Orthorhombic PtAl7 from first principles

PtAl7 was derived from NiAl7 (Cmmm; itself made from Al by substitution) by replacing Ni by Pt.

Method
The geometry is from PBE (VASP, 500 eV cutoff) under symmetry constraints.

Computing times, on virtual CPUs of a shared server
Method | k-points | One run
PBE (VASP) | 6×6×14 | not given
rSCAN (GPAW) | 6×6×14 | 6.1 min on 4 CPUs
One run is the wall time to compute the 8-atom cell from scratch, at fixed geometry with those k-points, plus any analysis of its bands, orbitals and charges, which differs between methods.

The density of states is a broadened average over interpolated bands, and can be 20% or more from the value at the Fermi level itself. A review of the runs doubts the density of states from PBE (VASP) and rSCAN (GPAW), as the k-mesh, or the interpolation on it, may be too coarse.

Structure
The crystal is orthorhombic (Cmmm). Its primitive cell in POSCAR format:
PtAl7
1.0
3.9556 0 5.6027
3.9556 0 -5.6027
0 2.8701 0
Al Pt
7 1
Direct
0.7564 0.2436 0
0.3844 0.138 0.5
0 0 0
0.6156 0.862 0.5
0.2436 0.7564 0
0.862 0.6156 0.5
0.138 0.3844 0.5
0.5 0.5 0

Properties
Method | Formation energy (eV/atom) | Volume per atom (Å³) | Density of states at E_F (states/eV per atom)
PBE | −0.234 | 15.90 | 0.36

It has no band gap in PBE, and the states at the Fermi level are mainly Al p, Pt d and Al s. The machine-learned potential SevenNet-0 has no result, as it relaxes the parent to another structure.